Relaxed structures: Sr2AuAl

In Sr2AuAl, every Al atom was replaced by Ga, In or Sn. Each began in the structure of Sr2AuAl, and the atoms and the lattice relaxed within its symmetry.

Sr2AuAl (Amm2), relaxed in PBEsol (our DFT code):
{"group": "Amm2", "cell": {"a": 4.521, "b": 4.839, "c": 11.172}, "sites": [["Al", "2b", 0.5, 0, 0.4033], ["Au", "2a", 0, 0, 0.2987], ["Sr", "2a", 0, 0, 0.0006], ["Sr", "2b", 0.5, 0, 0.7082]]}

Sr2AuAl (Amm2), relaxed in rev-vdW-DF2 (VASP):
{"group": "Amm2", "cell": {"a": 4.526, "b": 4.838, "c": 11.304}, "sites": [["Al", "2b", 0.5, 0, 0.4062], ["Au", "2a", 0, 0, 0.2959], ["Sr", "2a", 0, 0, 0.0003], ["Sr", "2b", 0.5, 0, 0.7084]]}

Sr2AuAl (Amm2), relaxed in r2SCAN+SOC (our DFT code):
{"group": "Amm2", "cell": {"a": 4.551, "b": 4.982, "c": 11.125}, "sites": [["Al", "2b", 0.5, 0, 0.3998], ["Au", "2a", 0, 0, 0.3008], ["Sr", "2a", 0, 0, 0.0014], ["Sr", "2b", 0.5, 0, 0.7088]]}

Sr2AuAl (Amm2), relaxed in mBEEF (VASP):
{"group": "Amm2", "cell": {"a": 4.555, "b": 5.037, "c": 11.16}, "sites": [["Al", "2b", 0.5, 0, 0.3998], ["Au", "2a", 0, 0, 0.3011], ["Sr", "2a", 0, 0, 0.0007], ["Sr", "2b", 0.5, 0, 0.7091]]}

Sr2AuAl (Amm2), relaxed in HSEsol (our DFT code):
{"group": "Amm2", "cell": {"a": 4.548, "b": 4.947, "c": 11.105}, "sites": [["Al", "2b", 0.5, 0, 0.3999], ["Au", "2a", 0, 0, 0.301], ["Sr", "2a", 0, 0, 0.0016], ["Sr", "2b", 0.5, 0, 0.7084]]}

Sr2AuAl (Amm2), relaxed in HSE06 (our DFT code):
{"group": "Amm2", "cell": {"a": 4.594, "b": 5.014, "c": 11.217}, "sites": [["Al", "2b", 0.5, 0, 0.3996], ["Au", "2a", 0, 0, 0.3016], ["Sr", "2a", 0, 0, 0.0011], ["Sr", "2b", 0.5, 0, 0.7085]]}

Sr2AuGa (Amm2), relaxed in PBEsol (our DFT code):
{"group": "Amm2", "cell": {"a": 4.556, "b": 4.618, "c": 11.204}, "sites": [["Au", "2a", 0, 0, 0.2947], ["Ga", "2b", 0.5, 0, 0.4096], ["Sr", "2a", 0, 0, 0.9976], ["Sr", "2b", 0.5, 0, 0.709]]}

Sr2AuGa (Amm2), relaxed in r2SCAN+SOC (our DFT code):
{"group": "Amm2", "cell": {"a": 4.572, "b": 4.78, "c": 11.122}, "sites": [["Au", "2a", 0, 0, 0.2963], ["Ga", "2b", 0.5, 0, 0.4068], ["Sr", "2a", 0, 0, 0.9982], ["Sr", "2b", 0.5, 0, 0.7095]]}

Sr2AuGa (Amm2), relaxed in mBEEF (VASP):
{"group": "Amm2", "cell": {"a": 4.594, "b": 4.873, "c": 11.153}, "sites": [["Au", "2a", 0, 0, 0.3], ["Ga", "2b", 0.5, 0, 0.4023], ["Sr", "2a", 0, 0, 0.9992], ["Sr", "2b", 0.5, 0, 0.7093]]}

Sr2AuGa (Amm2), relaxed in HSE06 (our DFT code):
{"group": "Amm2", "cell": {"a": 4.617, "b": 4.755, "c": 11.418}, "sites": [["Au", "2a", 0, 0, 0.2963], ["Ga", "2b", 0.5, 0, 0.4077], ["Sr", "2a", 0, 0, 0.9975], ["Sr", "2b", 0.5, 0, 0.7093]]}

Sr2AuIn (Amm2), relaxed in PBEsol (our DFT code):
{"group": "Amm2", "cell": {"a": 4.821, "b": 4.412, "c": 11.818}, "sites": [["Au", "2a", 0, 0, 0.7129], ["In", "2b", 0.5, 0, 0.5819], ["Sr", "2a", 0, 0, 0.0028], ["Sr", "2b", 0.5, 0, 0.2915]]}

Sr2AuIn (Amm2), relaxed in r2SCAN+SOC (our DFT code):
{"group": "Amm2", "cell": {"a": 4.842, "b": 4.515, "c": 11.907}, "sites": [["Au", "2a", 0, 0, 0.7125], ["In", "2b", 0.5, 0, 0.5829], ["Sr", "2a", 0, 0, 0.0033], ["Sr", "2b", 0.5, 0, 0.2905]]}

Sr2AuIn (Amm2), relaxed in mBEEF (VASP):
{"group": "Amm2", "cell": {"a": 4.867, "b": 4.566, "c": 11.978}, "sites": [["Au", "2a", 0, 0, 0.7098], ["In", "2b", 0.5, 0, 0.5844], ["Sr", "2a", 0, 0, 0.004], ["Sr", "2b", 0.5, 0, 0.2909]]}

Sr2AuIn (Amm2), relaxed in HSE06 (our DFT code):
{"group": "Amm2", "cell": {"a": 4.969, "b": 4.43, "c": 12.103}, "sites": [["Au", "2a", 0, 0, 0.7088], ["In", "2b", 0.5, 0, 0.5832], ["Sr", "2a", 0, 0, 0.0048], ["Sr", "2b", 0.5, 0, 0.2924]]}

Sr2AuSn (Amm2), relaxed in PBEsol (our DFT code):
{"group": "Amm2", "cell": {"a": 4.676, "b": 4.771, "c": 11.322}, "sites": [["Au", "2a", 0, 0, 0.2855], ["Sn", "2b", 0.5, 0, 0.4169], ["Sr", "2a", 0, 0, 0.9962], ["Sr", "2b", 0.5, 0, 0.7122]]}

Sr2AuSn (Amm2), relaxed in rev-vdW-DF2 (VASP) (doubtful: it relaxed to a cell whose proportions differ from the given one's by over 8%):
{"group": "Amm2", "cell": {"a": 4.711, "b": 4.609, "c": 11.769}, "sites": [["Au", "2a", 0, 0, 0.7202], ["Sn", "2b", 0.5, 0, 0.5765], ["Sr", "2a", 0, 0, 0.0048], ["Sr", "2b", 0.5, 0, 0.2878]]}

Sr2AuSn (Amm2), relaxed in r2SCAN+SOC (our DFT code):
{"group": "Amm2", "cell": {"a": 4.754, "b": 4.858, "c": 11.297}, "sites": [["Au", "2a", 0, 0, 0.2878], ["Sn", "2b", 0.5, 0, 0.4146], ["Sr", "2a", 0, 0, 0.9958], ["Sr", "2b", 0.5, 0, 0.7126]]}

Sr2AuSn (Amm2), relaxed in mBEEF (VASP):
{"group": "Amm2", "cell": {"a": 4.781, "b": 4.928, "c": 11.238}, "sites": [["Au", "2a", 0, 0, 0.2917], ["Sn", "2b", 0.5, 0, 0.4108], ["Sr", "2a", 0, 0, 0.9962], ["Sr", "2b", 0.5, 0, 0.7121]]}

Sr2AuSn (Amm2), relaxed in HSEsol (our DFT code):
{"group": "Amm2", "cell": {"a": 4.77, "b": 4.856, "c": 11.125}, "sites": [["Au", "2a", 0, 0, 0.2913], ["Sn", "2b", 0.5, 0, 0.4121], ["Sr", "2a", 0, 0, 0.9957], ["Sr", "2b", 0.5, 0, 0.7117]]}

Sr2AuSn (Amm2), relaxed in HSE06 (our DFT code):
{"group": "Amm2", "cell": {"a": 4.824, "b": 4.911, "c": 11.278}, "sites": [["Au", "2a", 0, 0, 0.2912], ["Sn", "2b", 0.5, 0, 0.4126], ["Sr", "2a", 0, 0, 0.9951], ["Sr", "2b", 0.5, 0, 0.7119]]}

Sr2AuSn (Amm2), held on the lattice of Sr2AuAl, relaxed in r2SCAN (our DFT code):
{"group": "Amm2", "cell": {"a": 4.579, "b": 4.991, "c": 11.113}, "sites": [["Au", "2a", 0, 0, 0.2827], ["Sn", "2b", 0.5, 0, 0.4173], ["Sr", "2a", 0, 0, 0.9973], ["Sr", "2b", 0.5, 0, 0.7135]]}

Sr2AuSn (Amm2), held on the lattice of Sr2AuAl, relaxed in PBEsol (our DFT code):
{"group": "Amm2", "cell": {"a": 4.521, "b": 4.839, "c": 11.172}, "sites": [["Au", "2a", 0, 0, 0.2813], ["Sn", "2b", 0.5, 0, 0.4191], ["Sr", "2a", 0, 0, 0.9973], ["Sr", "2b", 0.5, 0, 0.7131]]}

Sr2AuSn (Amm2), held on the lattice of Sr2AuAl, relaxed in r2SCAN+SOC (our DFT code):
{"group": "Amm2", "cell": {"a": 4.551, "b": 4.981, "c": 11.125}, "sites": [["Au", "2a", 0, 0, 0.2824], ["Sn", "2b", 0.5, 0, 0.4172], ["Sr", "2a", 0, 0, 0.9975], ["Sr", "2b", 0.5, 0, 0.7136]]}

Sr2AuSn (Amm2), held on the lattice of Sr2AuAl, relaxed in mBEEF (VASP):
{"group": "Amm2", "cell": {"a": 4.555, "b": 5.037, "c": 11.16}, "sites": [["Au", "2a", 0, 0, 0.285], ["Sn", "2b", 0.5, 0, 0.4159], ["Sr", "2a", 0, 0, 0.997], ["Sr", "2b", 0.5, 0, 0.7129]]}

Sr2AuSn (Amm2), held on the lattice of Sr2AuAl, relaxed in HSE06 (our DFT code):
{"group": "Amm2", "cell": {"a": 4.595, "b": 5.012, "c": 11.219}, "sites": [["Au", "2a", 0, 0, 0.2846], ["Sn", "2b", 0.5, 0, 0.4166], ["Sr", "2a", 0, 0, 0.9967], ["Sr", "2b", 0.5, 0, 0.713]]}
